Relaxed structures: SrAl4O7

In SrAl4O7, one Sr atom in 4 was replaced by Na, Ca or Rb. All runs used one cell of 48 atoms, in which the atoms and the lattice relaxed.

Na substituting for Sr in SrAl4O7 (C2/c), 1 in 4, spin-polarized, relaxed in HSE06:
{"group": "C2", "cell": {"a": 14.617, "b": 9.099, "c": 10.986, "beta": 120.64}, "sites": [["Al", "4c", 0.1225, 0.4369, 0.1121], ["Al", "4c", 0.1241, 0.5642, 0.8614], ["Al", "4c", 0.1244, 0.5664, 0.3691], ["Al", "4c", 0.1303, 0.4332, 0.6216], ["Al", "4c", 0.165, 0.0865, 0.1458], ["Al", "4c", 0.166, 0.9142, 0.3982], ["Al", "4c", 0.1689, 0.9125, 0.8973], ["Al", "4c", 0.1699, 0.0832, 0.6476], ["Na", "2b", 0, 0.8231, 0.5], ["O", "2a", 0, 0.5198, 0], ["O", "2b", 0, 0.5063, 0.5], ["O", "4c", 0.0026, 0.4845, 0.732], ["O", "4c", 0.1172, 0.9605, 0.2207], ["O", "4c", 0.118, 0.0362, 0.9708], ["O", "4c", 0.1207, 0.963, 0.7233], ["O", "4c", 0.1212, 0.2581, 0.162], ["O", "4c", 0.1229, 0.0493, 0.4701], ["O", "4c", 0.126, 0.7438, 0.4199], ["O", "4c", 0.1272, 0.7406, 0.9182], ["O", "4c", 0.1312, 0.256, 0.6726], ["O", "4c", 0.1879, 0.5516, 0.2657], ["O", "4c", 0.1888, 0.4438, 0.0118], ["O", "4c", 0.1918, 0.4458, 0.5181], ["O", "4c", 0.1944, 0.5548, 0.7676], ["Sr", "2a", 0, 0.8095, 0], ["Sr", "4c", 0.0019, 0.1857, 0.7488]]}

Na substituting for Sr in SrAl4O7 (C2/c), 1 in 4, spin-polarized, relaxed in PBEsol:
{"group": "C2", "cell": {"a": 14.576, "b": 9.097, "c": 11.004, "beta": 120.57}, "sites": [["Al", "4c", 0.1236, 0.4372, 0.1155], ["Al", "4c", 0.1243, 0.5634, 0.8647], ["Al", "4c", 0.125, 0.5661, 0.3699], ["Al", "4c", 0.1265, 0.435, 0.6184], ["Al", "4c", 0.1654, 0.9139, 0.3976], ["Al", "4c", 0.166, 0.0861, 0.1463], ["Al", "4c", 0.1671, 0.0846, 0.6454], ["Al", "4c", 0.1673, 0.9125, 0.8955], ["Na", "2b", 0, 0.8108, 0.5], ["O", "2a", 0, 0.5215, 0], ["O", "2b", 0, 0.5125, 0.5], ["O", "4c", 0.0006, 0.4807, 0.7428], ["O", "4c", 0.1163, 0.9592, 0.2194], ["O", "4c", 0.117, 0.0377, 0.97], ["O", "4c", 0.1176, 0.9621, 0.7206], ["O", "4c", 0.122, 0.2577, 0.1649], ["O", "4c", 0.1224, 0.0521, 0.4681], ["O", "4c", 0.1238, 0.7438, 0.4202], ["O", "4c", 0.1263, 0.7409, 0.9204], ["O", "4c", 0.128, 0.2572, 0.6723], ["O", "4c", 0.1896, 0.5544, 0.2668], ["O", "4c", 0.1899, 0.4428, 0.0147], ["O", "4c", 0.1917, 0.4437, 0.5177], ["O", "4c", 0.1927, 0.555, 0.7677], ["Sr", "2a", 0, 0.8123, 0], ["Sr", "4c", 0.0013, 0.1854, 0.7493]]}

Na substituting for Sr in SrAl4O7 (C2/c), 1 in 4, spin-polarized, relaxed in r2SCAN:
{"group": "C2", "cell": {"a": 14.615, "b": 9.088, "c": 10.987, "beta": 120.79}, "sites": [["Al", "4c", 0.1235, 0.437, 0.113], ["Al", "4c", 0.1249, 0.5639, 0.8624], ["Al", "4c", 0.1252, 0.5667, 0.3688], ["Al", "4c", 0.1286, 0.434, 0.6186], ["Al", "4c", 0.1657, 0.9141, 0.3984], ["Al", "4c", 0.1658, 0.0862, 0.1466], ["Al", "4c", 0.1682, 0.9122, 0.8967], ["Al", "4c", 0.1686, 0.084, 0.6469], ["Na", "2b", 0, 0.8166, 0.5], ["O", "2a", 0, 0.5192, 0], ["O", "2b", 0, 0.508, 0.5], ["O", "4c", 0.0014, 0.4838, 0.7379], ["O", "4c", 0.1172, 0.9599, 0.2205], ["O", "4c", 0.1182, 0.0368, 0.9709], ["O", "4c", 0.1196, 0.962, 0.722], ["O", "4c", 0.1225, 0.2582, 0.1635], ["O", "4c", 0.1228, 0.0506, 0.4695], ["O", "4c", 0.1252, 0.7437, 0.4204], ["O", "4c", 0.1277, 0.7403, 0.9197], ["O", "4c", 0.1303, 0.257, 0.6726], ["O", "4c", 0.1886, 0.5537, 0.2653], ["O", "4c", 0.1892, 0.4429, 0.0123], ["O", "4c", 0.1918, 0.4443, 0.5167], ["O", "4c", 0.1933, 0.555, 0.7664], ["Sr", "2a", 0, 0.8093, 0], ["Sr", "4c", 0.0016, 0.1872, 0.7494]]}

Ca substituting for Sr in SrAl4O7 (C2/c), 1 in 4, relaxed in HSE06:
{"group": "C2", "cell": {"a": 14.5, "b": 8.996, "c": 11.049, "beta": 120.41}, "sites": [["Al", "4c", 0.1197, 0.5618, 0.3669], ["Al", "4c", 0.1207, 0.4411, 0.6154], ["Al", "4c", 0.1212, 0.4409, 0.1174], ["Al", "4c", 0.1216, 0.559, 0.8667], ["Al", "4c", 0.1673, 0.9129, 0.396], ["Al", "4c", 0.1675, 0.0858, 0.6443], ["Al", "4c", 0.1675, 0.9123, 0.893], ["Al", "4c", 0.1682, 0.0856, 0.1449], ["Ca", "2b", 0, 0.8149, 0.5], ["O", "2a", 0, 0.5251, 0], ["O", "2b", 0, 0.5301, 0.5], ["O", "4c", 0.0001, 0.4743, 0.7504], ["O", "4c", 0.1173, 0.9559, 0.7158], ["O", "4c", 0.1174, 0.0398, 0.4691], ["O", "4c", 0.1186, 0.0385, 0.969], ["O", "4c", 0.1189, 0.9599, 0.2205], ["O", "4c", 0.1197, 0.7436, 0.4174], ["O", "4c", 0.1235, 0.2582, 0.6638], ["O", "4c", 0.1248, 0.741, 0.9158], ["O", "4c", 0.1251, 0.2581, 0.1655], ["O", "4c", 0.1904, 0.5569, 0.2703], ["O", "4c", 0.1909, 0.4456, 0.5187], ["O", "4c", 0.1909, 0.5529, 0.7697], ["O", "4c", 0.1914, 0.4464, 0.021], ["Sr", "2a", 0, 0.8108, 0], ["Sr", "4c", 0.0006, 0.189, 0.2502]]}

Ca substituting for Sr in SrAl4O7 (C2/c), 1 in 4, relaxed in PBEsol:
{"group": "C2", "cell": {"a": 14.447, "b": 9.006, "c": 11.038, "beta": 120.15}, "sites": [["Al", "4c", 0.1189, 0.5614, 0.3692], ["Al", "4c", 0.12, 0.4415, 0.6176], ["Al", "4c", 0.1204, 0.4417, 0.1198], ["Al", "4c", 0.1208, 0.5583, 0.869], ["Al", "4c", 0.1667, 0.9124, 0.395], ["Al", "4c", 0.1669, 0.9117, 0.8918], ["Al", "4c", 0.1669, 0.0862, 0.6433], ["Al", "4c", 0.1677, 0.0861, 0.1438], ["Ca", "2b", 0, 0.8169, 0.5], ["O", "2a", 0, 0.5287, 0], ["O", "2b", 0, 0.533, 0.5], ["O", "4c", 0, 0.4709, 0.7505], ["O", "4c", 0.1159, 0.9543, 0.7137], ["O", "4c", 0.116, 0.0411, 0.4671], ["O", "4c", 0.1173, 0.0396, 0.9671], ["O", "4c", 0.1176, 0.9587, 0.2187], ["O", "4c", 0.1181, 0.744, 0.4189], ["O", "4c", 0.1225, 0.2579, 0.6655], ["O", "4c", 0.1238, 0.7411, 0.9173], ["O", "4c", 0.1241, 0.258, 0.167], ["O", "4c", 0.1903, 0.5585, 0.2722], ["O", "4c", 0.1909, 0.554, 0.7714], ["O", "4c", 0.191, 0.4445, 0.5204], ["O", "4c", 0.1915, 0.4453, 0.023], ["Sr", "2a", 0, 0.8128, 0], ["Sr", "4c", 0.0006, 0.1871, 0.2501]]}

Ca substituting for Sr in SrAl4O7 (C2/c), 1 in 4, relaxed in r2SCAN:
{"group": "C2", "cell": {"a": 14.505, "b": 8.992, "c": 11.053, "beta": 120.55}, "sites": [["Al", "4c", 0.12, 0.5617, 0.3663], ["Al", "4c", 0.1208, 0.4415, 0.6147], ["Al", "4c", 0.1216, 0.4412, 0.1169], ["Al", "4c", 0.1219, 0.5588, 0.8662], ["Al", "4c", 0.1671, 0.9126, 0.3962], ["Al", "4c", 0.1672, 0.086, 0.6444], ["Al", "4c", 0.1673, 0.912, 0.8931], ["Al", "4c", 0.168, 0.0858, 0.145], ["Ca", "2b", 0, 0.8142, 0.5], ["O", "2a", 0, 0.5252, 0], ["O", "2b", 0, 0.531, 0.5], ["O", "4c", 0.0001, 0.4741, 0.7504], ["O", "4c", 0.117, 0.9556, 0.7157], ["O", "4c", 0.1172, 0.0398, 0.4691], ["O", "4c", 0.1183, 0.0385, 0.969], ["O", "4c", 0.1187, 0.9598, 0.2206], ["O", "4c", 0.1196, 0.7431, 0.4179], ["O", "4c", 0.1234, 0.2587, 0.664], ["O", "4c", 0.1251, 0.7404, 0.9165], ["O", "4c", 0.1254, 0.2586, 0.1661], ["O", "4c", 0.1904, 0.558, 0.2696], ["O", "4c", 0.1909, 0.4448, 0.5179], ["O", "4c", 0.1909, 0.5537, 0.769], ["O", "4c", 0.1914, 0.4454, 0.0203], ["Sr", "2a", 0, 0.8101, 0], ["Sr", "4c", 0.0006, 0.1897, 0.2502]]}

Rb substituting for Sr in SrAl4O7 (C2/c), 1 in 4, spin-polarized, relaxed in HSE06:
{"group": "C2", "cell": {"a": 14.758, "b": 9.189, "c": 11.07, "beta": 120.95}, "sites": [["Al", "4c", 0.1219, 0.4355, 0.1074], ["Al", "4c", 0.1235, 0.5663, 0.8583], ["Al", "4c", 0.1269, 0.5641, 0.365], ["Al", "4c", 0.1313, 0.4315, 0.6208], ["Al", "4c", 0.1659, 0.0883, 0.1476], ["Al", "4c", 0.1689, 0.917, 0.398], ["Al", "4c", 0.1714, 0.9143, 0.9028], ["Al", "4c", 0.1717, 0.0842, 0.6503], ["O", "2a", 0, 0.5197, 0], ["O", "2b", 0, 0.4956, 0.5], ["O", "4c", 0.0017, 0.4887, 0.7305], ["O", "4c", 0.1168, 0.967, 0.2218], ["O", "4c", 0.119, 0.0335, 0.975], ["O", "4c", 0.1208, 0.2587, 0.1586], ["O", "4c", 0.1241, 0.9747, 0.7333], ["O", "4c", 0.1249, 0.045, 0.4736], ["O", "4c", 0.1276, 0.7419, 0.9152], ["O", "4c", 0.1334, 0.2565, 0.6725], ["O", "4c", 0.1377, 0.7416, 0.4119], ["O", "4c", 0.1867, 0.4441, 0.0064], ["O", "4c", 0.1884, 0.545, 0.2621], ["O", "4c", 0.1907, 0.4492, 0.5173], ["O", "4c", 0.1935, 0.5555, 0.7649], ["Rb", "2b", 0, 0.802, 0.5], ["Sr", "2a", 0, 0.8124, 0], ["Sr", "4c", 0.0031, 0.1827, 0.7492]]}

Rb substituting for Sr in SrAl4O7 (C2/c), 1 in 4, spin-polarized, relaxed in PBEsol:
{"group": "C2", "cell": {"a": 14.717, "b": 9.188, "c": 11.077, "beta": 120.86}, "sites": [["Al", "4c", 0.1229, 0.4352, 0.1102], ["Al", "4c", 0.1237, 0.5657, 0.8613], ["Al", "4c", 0.1274, 0.5632, 0.3659], ["Al", "4c", 0.1278, 0.433, 0.6182], ["Al", "4c", 0.1665, 0.088, 0.148], ["Al", "4c", 0.1681, 0.9163, 0.3973], ["Al", "4c", 0.1694, 0.0856, 0.6487], ["Al", "4c", 0.1698, 0.9142, 0.9013], ["O", "2a", 0, 0.5213, 0], ["O", "2b", 0, 0.5007, 0.5], ["O", "4c", 0.0004, 0.4839, 0.7403], ["O", "4c", 0.1157, 0.9653, 0.2202], ["O", "4c", 0.1177, 0.0354, 0.9738], ["O", "4c", 0.1206, 0.2582, 0.1613], ["O", "4c", 0.1212, 0.9739, 0.7309], ["O", "4c", 0.1236, 0.0469, 0.4716], ["O", "4c", 0.1263, 0.742, 0.9173], ["O", "4c", 0.131, 0.2575, 0.6733], ["O", "4c", 0.136, 0.741, 0.4129], ["O", "4c", 0.1878, 0.4428, 0.0089], ["O", "4c", 0.1899, 0.5469, 0.2631], ["O", "4c", 0.1908, 0.4469, 0.5171], ["O", "4c", 0.1922, 0.556, 0.7652], ["Rb", "2b", 0, 0.8019, 0.5], ["Sr", "2a", 0, 0.8149, 0], ["Sr", "4c", 0.0026, 0.1828, 0.7494]]}

Rb substituting for Sr in SrAl4O7 (C2/c), 1 in 4, spin-polarized, relaxed in r2SCAN:
{"group": "C2", "cell": {"a": 14.757, "b": 9.184, "c": 11.071, "beta": 121.11}, "sites": [["Al", "4c", 0.1228, 0.4354, 0.1078], ["Al", "4c", 0.1243, 0.566, 0.8588], ["Al", "4c", 0.1278, 0.5639, 0.3645], ["Al", "4c", 0.13, 0.432, 0.618], ["Al", "4c", 0.1665, 0.0882, 0.1484], ["Al", "4c", 0.1684, 0.9168, 0.3981], ["Al", "4c", 0.1706, 0.0848, 0.6501], ["Al", "4c", 0.1707, 0.9142, 0.9024], ["O", "2a", 0, 0.5193, 0], ["O", "2b", 0, 0.4957, 0.5], ["O", "4c", 0.0008, 0.4873, 0.7359], ["O", "4c", 0.1166, 0.9669, 0.2216], ["O", "4c", 0.1191, 0.034, 0.9753], ["O", "4c", 0.1215, 0.2589, 0.1597], ["O", "4c", 0.1231, 0.9744, 0.7326], ["O", "4c", 0.1242, 0.0455, 0.4732], ["O", "4c", 0.1277, 0.7415, 0.916], ["O", "4c", 0.1335, 0.2575, 0.6733], ["O", "4c", 0.1373, 0.7411, 0.4121], ["O", "4c", 0.1871, 0.4432, 0.0065], ["O", "4c", 0.1891, 0.5464, 0.2615], ["O", "4c", 0.1909, 0.4479, 0.5159], ["O", "4c", 0.1925, 0.5559, 0.7634], ["Rb", "2b", 0, 0.7999, 0.5], ["Sr", "2a", 0, 0.8121, 0], ["Sr", "4c", 0.003, 0.1847, 0.7496]]}
